Relaxed structures: CuAsSe2

One point defect at a time was put into CuAsSe2: Cu-on-As antisite; Cu interstitial; Se interstitial. The perfect cell has 32 atoms. Its lattice was held, and the atoms relaxed.

CuAsSe2 (Pnma), relaxed in rVV10:
{"group": "Pnma", "cell": {"a": 6.332, "b": 3.923, "c": 15.057}, "sites": [["As", "4c", 0.2373, 0.75, 0.4296], ["Cu", "4c", 0.2252, 0.25, 0.1705], ["Se", "4c", 0.1479, 0.25, 0.5919], ["Se", "4c", 0.1553, 0.75, 0.8243]]}

A neutral Cu-on-As antisite in CuAsSe2 (Pnma), 32-atom cell, relaxed in rVV10:
32
Lattice="-6.3322 3.9232 0 6.3322 3.9232 0 0 -3.9232 -15.0572" pbc="T T T"
As 1.655 0.981 -13.966
As -4.636 0.981 -13.949
Se 4.107 0.981 -13.724
Se -2.194 0.981 -13.622
Cu -1.436 -1.028 -12.444
Se 0.99 -0.98 -12.369
Se 0.99 2.942 -12.369
Cu -1.436 2.99 -12.444
Se -2.194 -1.024 -10.162
Se -2.194 2.986 -10.162
Cu 1.744 -0.888 -10.026
Cu 1.744 2.85 -10.026
Cu -1.285 0.981 -9.304
Se 0.934 4.904 -8.962
Se 0.98 0.981 -8.734
As 4.801 0.981 -8.64
As 1.47 2.929 -6.443
As -4.862 2.956 -6.443
Se -0.95 -0.978 -6.125
Se -0.95 2.94 -6.125
Cu -1.765 0.981 -5.011
Cu -1.712 4.904 -4.968
Se 2.204 0.981 -4.859
Se 2.173 4.904 -4.846
Se -1.016 0.981 -2.648
Cu 1.397 0.981 -2.566
Se -1.006 4.904 -2.623
Cu 1.409 4.904 -2.539
Se 2.203 2.932 -1.36
Se -4.129 2.953 -1.36
As -1.685 2.935 -1.048
As 4.648 2.95 -1.048

A neutral Cu-on-As antisite in CuAsSe2 (Pnma), 32-atom cell, relaxed in r2SCAN+D3(BJ):
32
Lattice="-6.1748 3.8102 0 6.1748 3.8102 0 0 -3.8102 -14.729" pbc="T T T"
As -4.619 0.953 -13.685
As 1.515 0.953 -13.717
Se 3.893 0.953 -13.419
Se -2.256 0.953 -13.301
Cu -1.505 -1.002 -12.152
Cu -1.505 2.908 -12.152
Se 0.867 -0.945 -12.135
Se 0.867 2.85 -12.135
Se -2.219 -0.997 -9.908
Cu 1.602 -0.867 -9.856
Cu 1.602 2.772 -9.856
Se -2.219 2.902 -9.908
Cu -1.308 0.953 -9.054
Se 0.814 4.763 -8.791
Se 0.916 0.953 -8.535
As 4.593 0.953 -8.43
As 1.523 2.842 -6.345
As -4.652 2.874 -6.345
Se -0.825 -0.943 -5.967
Se -0.825 2.848 -5.967
Cu -1.621 0.953 -4.841
Se 2.241 0.953 -4.79
Cu -1.566 4.763 -4.822
Se 2.203 4.763 -4.761
Cu 1.46 0.953 -2.55
Se -0.903 0.953 -2.547
Se -0.898 4.763 -2.531
Cu 1.465 4.763 -2.509
Se 2.245 2.844 -1.353
Se -3.929 2.871 -1.353
As -1.565 2.852 -0.975
As 4.61 2.863 -0.975

A neutral Cu interstitial in CuAsSe2 (Pnma), 32-atom cell, relaxed in rVV10:
33
Lattice="-6.3322 3.9232 0 6.3322 3.9232 0 0 -3.9232 -15.0572" pbc="T T T"
As 0.853 -0.012 -14.759
Cu 1.911 2.068 -14.376
As -4.81 0.742 -13.791
Se 4.114 1.075 -13.78
Se -2.33 0.939 -13.552
Cu -1.582 3.024 -12.524
Se 1.068 -1.031 -12.419
Cu -1.302 -0.927 -12.404
Se 0.848 2.816 -12.33
Se -2.205 -1.058 -10.151
Se -2.197 2.914 -10.143
Cu 1.726 2.908 -10.08
Cu 1.749 -1.028 -9.984
Se 0.915 0.943 -8.882
Se 0.908 4.86 -8.888
As 4.794 0.931 -8.557
As -1.508 0.922 -8.536
As -4.817 2.891 -6.459
As 1.566 2.86 -6.48
Se -0.907 -1.014 -6.088
Se -0.882 2.861 -6.144
Cu -1.663 0.944 -4.852
Se 2.252 0.938 -4.868
Cu -1.661 4.804 -4.932
Se 2.25 4.82 -4.911
Cu 1.433 0.953 -2.555
Cu 1.43 4.733 -2.628
Se -0.946 5.105 -2.645
Se -0.925 1.201 -2.521
Se -4.077 2.872 -1.569
Se 2.413 2.89 -1.375
As -1.582 3.299 -1.101
As 4.831 3.511 -0.636

A neutral Cu interstitial in CuAsSe2 (Pnma), 32-atom cell, relaxed in r2SCAN+D3(BJ):
33
Lattice="-6.1748 3.8102 0 6.1748 3.8102 0 0 -3.8102 -14.729" pbc="T T T"
As 0.834 -0.003 -14.459
Cu 1.851 2.039 -14.097
As -4.73 0.702 -13.519
Se 3.978 1.041 -13.476
Se -2.319 0.905 -13.252
Se 0.998 -0.995 -12.183
Cu -1.571 2.927 -12.221
Cu -1.324 -0.925 -12.112
Se 0.804 2.727 -12.071
Se -2.196 -1.011 -9.911
Se -2.19 2.841 -9.903
Cu 1.63 2.836 -9.857
Cu 1.637 -0.984 -9.832
Se 0.83 0.919 -8.696
Se 0.815 4.743 -8.705
As -1.52 0.923 -8.309
As 4.616 0.927 -8.347
As 1.591 2.768 -6.375
As -4.641 2.794 -6.347
Se -0.787 2.77 -6.006
Se -0.814 -0.984 -5.932
Se 2.243 0.914 -4.786
Cu -1.567 4.661 -4.819
Se 2.245 4.672 -4.819
Cu -1.561 0.923 -4.709
Cu 1.437 4.579 -2.588
Se -0.894 4.924 -2.568
Cu 1.442 0.959 -2.535
Se -0.87 1.152 -2.425
Se -3.949 2.792 -1.571
Se 2.39 2.804 -1.32
As -1.53 3.182 -1.047
As 4.743 3.394 -0.57

A neutral Se interstitial in CuAsSe2 (Pnma), 32-atom cell, relaxed in rVV10:
33
Lattice="-6.3322 3.9232 0 6.3322 3.9232 0 0 -3.9232 -15.0572" pbc="T T T"
Se -1.214 -2.946 -14.676
As -4.673 0.992 -14.088
Se -2.19 0.986 -13.794
As 1.449 0.987 -13.796
Se 3.734 0.992 -12.733
Se 0.863 -1.014 -12.338
Cu -1.523 -0.723 -12.265
Cu -1.526 2.703 -12.27
Se 0.861 2.982 -12.339
Cu 1.609 -0.978 -10.045
Se -2.311 -0.906 -9.995
Se -2.31 2.865 -9.997
Cu 1.608 2.936 -10.047
Se 0.835 0.979 -8.863
Se 0.807 4.902 -8.871
As 4.709 0.975 -8.484
As -1.604 0.977 -8.377
As -4.866 2.944 -6.52
As 1.468 2.939 -6.52
Se -0.974 -0.952 -6.212
Se -0.973 2.917 -6.211
Cu -1.908 4.906 -5.253
Cu -1.827 0.982 -5.034
Se 2.071 0.978 -4.927
Se 2.122 4.903 -4.922
Se -1.077 4.905 -3.01
Se -1.059 0.977 -2.782
Cu 1.354 0.975 -2.578
Cu 1.284 4.906 -2.635
Se -4.263 2.915 -1.366
Se 2.068 2.962 -1.376
As 4.562 2.829 -1.305
As -1.77 3.035 -1.291

A neutral Se interstitial in CuAsSe2 (Pnma), 32-atom cell, relaxed in r2SCAN+D3(BJ):
33
Lattice="-6.1748 3.8102 0 6.1748 3.8102 0 0 -3.8102 -14.729" pbc="T T T"
Se 4.788 0.783 -14.288
As -4.638 1.06 -13.817
As 1.234 1.035 -13.54
Se -2.285 1.046 -13.384
Se 3.422 1.124 -12.445
Se 0.698 -0.987 -12.121
Se 0.692 2.94 -12.089
Cu -1.652 2.798 -11.965
Cu -1.619 -0.634 -11.916
Cu 1.458 -0.971 -9.889
Cu 1.464 2.857 -9.865
Se -2.349 -0.887 -9.698
Se -2.355 2.792 -9.724
Se 0.717 0.934 -8.711
Se 0.677 4.75 -8.688
As 4.49 0.894 -8.237
As -1.624 0.911 -8.099
As -4.639 2.959 -6.482
As 1.534 2.943 -6.439
Se -0.829 -0.849 -6.077
Se -0.83 2.846 -6.059
Cu -1.748 4.818 -5.188
Se 2.124 0.981 -4.883
Se 2.18 4.81 -4.877
Cu -1.654 0.989 -4.83
Se -0.92 4.703 -3
Cu 1.489 0.847 -2.565
Se -0.876 0.86 -2.646
Cu 1.405 4.739 -2.628
Se 2.208 2.796 -1.457
As 4.626 2.53 -1.349
Se -3.982 2.749 -1.314
As -1.58 2.748 -1.096
